Relaxed structures: AgIn4

Films of AgIn4 with (100) faces were cut to different thicknesses. Each has the bulk's composition, and bare surfaces. Indices refer to the conventional cell of the ordered crystal (I4/m). On the cubic axes of the simpler crystal in which Ag and In aren't told apart, (100) is of the type {310}. The in-plane lattice was held at the bulk's, and all atoms relaxed.

The (100) surface of AgIn4 (I4/m), 3.4 Å film, relaxed in PBEsol:
5
Lattice="6.8991 0 0 0 4.8862 0 0 0 15.7486" pbc="T T F"
In 6.125 2.443 6.57
In 5.008 0 7.71
Ag 3.45 2.443 7.874
In 1.891 0 8.039
In 0.774 2.443 9.179

The (100) surface of AgIn4 (I4/m), 6.9 Å film, relaxed in PBEsol:
10
Lattice="6.8991 0 0 0 4.8862 0 0 0 19.1981" pbc="T T F"
In 0.861 0 6.831
In 5.729 2.443 7.147
In 3.87 0 7.845
In 1.464 2.443 8.735
Ag 6.188 0 9.541
Ag 4.161 2.443 9.657
In 1.985 0 10.463
In 6.479 2.443 11.353
In 4.62 0 12.051
In 2.589 2.443 12.367

The (100) surface of AgIn4 (I4/m), 10.3 Å film, relaxed in PBEsol:
15
Lattice="6.8991 0 0 0 4.8862 0 0 0 22.6475" pbc="T T F"
In 6.362 2.443 6.533
In 2.057 0 6.863
Ag 3.869 2.443 8.151
In 5.844 0 8.454
In 1.197 2.443 9.069
In 2.978 0 9.935
In 5.33 2.443 10.581
Ag 0 0 11.324
In 1.569 2.443 12.067
In 3.921 0 12.713
In 5.702 2.443 13.579
In 1.055 0 14.194
Ag 3.03 2.443 14.497
In 4.842 0 15.785
In 0.537 2.443 16.114
